Relaxed structures: KLaBi

In KLaBi, every K atom was replaced by Na, Rb, Cs or Ba. Each began in the structure of KLaBi, and the atoms and the lattice relaxed within its symmetry.

RbLaBi (I4/mmm), held on the lattice of KLaBi, relaxed in PBE (Quantum ESPRESSO):
{"group": "I4/mmm", "cell": {"a": 5.177, "c": 18.826}, "sites": [["Bi", "4e", 0, 0, 0.1157], ["La", "4c", 0, 0.5, 0], ["Rb", "4e", 0, 0, 0.3143]]}
